Relaxed structures: Ga3PAsSb

Films of Ga3PAsSb with (100) faces were cut to different thicknesses. Each has the bulk's composition, and bare surfaces. Indices refer to the conventional cell of the ordered crystal (Imm2). On the tetragonal axes of the simpler crystal in which P and As aren't told apart, (100) is of the type {100}. The in-plane lattice was held at the bulk's, and all atoms relaxed.

Ga3PAsSb (Imm2), relaxed in LDA (VASP):
{"group": "Imm2", "cell": {"a": 4.025, "b": 4.027, "c": 17.03}, "sites": [["As", "2a", 0, 0, 0.256], ["Ga", "2b", 0, 0.5, 0.3371], ["Ga", "2b", 0, 0.5, 0.675], ["Ga", "2b", 0, 0.5, 0.9879], ["P", "2a", 0, 0, 0.9125], ["Sb", "2a", 0, 0, 0.5815]]}

The (100) surface of Ga3PAsSb (Imm2), 4.0 Å film, relaxed in LDA (VASP):
12
Lattice="17.0306 0 0 0 4.0269 0 0 0 15.0129" pbc="T T F"
Sb 2.016 0 5.391
As 12.558 0 6.219
Ga 16.825 0 6.702
Ga 2.773 2.013 6.796
Ga 13.77 2.013 6.78
P 7.408 0 7.549
P 15.923 2.013 7.464
Ga 5.255 0 8.233
Ga 11.288 0 8.217
Ga 8.31 2.013 8.311
As 4.042 2.013 8.794
Sb 10.531 2.013 9.622

The (100) surface of Ga3PAsSb (Imm2), 6.0 Å film, relaxed in LDA (VASP):
18
Lattice="17.0306 0 0 0 4.0269 0 0 0 17.0258" pbc="T T F"
Sb 1.287 0 6.1
As 12.932 0 6.279
P 6.953 0 6.396
Ga 2.658 2.013 6.908
Ga 8.07 2.013 6.903
Ga 14.13 2.013 6.936
Ga 0.151 0 8.513
Ga 5.913 0 8.513
Ga 11.932 0 8.513
As 4.457 2.013 8.513
Sb 10.154 2.013 8.513
P 15.835 2.013 8.513
Ga 2.658 2.013 10.118
Ga 8.07 2.013 10.123
Ga 14.13 2.013 10.09
P 6.953 0 10.63
As 12.932 0 10.747
Sb 1.287 0 10.926

The (100) surface of Ga3PAsSb (Imm2), 8.1 Å film, relaxed in LDA (VASP):
24
Lattice="17.0306 0 0 0 4.0269 0 0 0 19.0388" pbc="T T F"
Sb 1.295 0 6.229
As 13.101 0 6.197
P 6.802 0 6.36
Ga 7.936 2.013 6.812
Ga 14.164 2.013 7.037
Ga 2.598 2.013 7.127
Ga 11.69 0 8.192
Sb 10.07 2.013 8.28
Ga 5.789 0 8.473
Ga 0.045 0 8.566
As 4.403 2.013 8.703
P 15.774 2.013 8.696
P 7.259 0 10.342
As 12.919 0 10.336
Ga 8.561 2.013 10.472
Ga 14.305 2.013 10.566
Sb 1.555 0 10.759
Ga 3.175 2.013 10.847
Ga 11.113 0 11.911
Ga 5.648 0 12.002
Ga 16.452 0 12.226
P 15.317 2.013 12.679
As 4.585 2.013 12.842
Sb 9.811 2.013 12.809

The (100) surface of Ga3PAsSb (Imm2), 10.1 Å film, relaxed in LDA (VASP):
30
Lattice="17.0306 0 0 0 4.0269 0 0 0 21.0517" pbc="T T F"
Sb 1.319 0 6.077
As 12.849 0 6.31
P 6.892 0 6.454
Ga 8.011 2.013 6.9
Ga 2.612 2.013 6.985
Ga 13.978 2.013 7.034
Ga 17.007 0 8.361
Ga 5.818 0 8.54
Ga 11.68 0 8.467
Sb 10.066 2.013 8.456
P 15.725 2.013 8.546
As 4.431 2.013 8.551
Sb 1.434 0 10.526
P 7.121 0 10.526
As 13.014 0 10.526
Ga 3.024 2.013 10.526
Ga 8.433 2.013 10.526
Ga 14.429 2.013 10.526
Ga 5.818 0 12.512
As 4.431 2.013 12.501
P 15.725 2.013 12.506
Ga 11.68 0 12.585
Sb 10.066 2.013 12.595
Ga 17.007 0 12.691
Ga 13.978 2.013 14.018
Ga 2.612 2.013 14.067
Ga 8.011 2.013 14.151
P 6.892 0 14.598
As 12.849 0 14.742
Sb 1.319 0 14.975
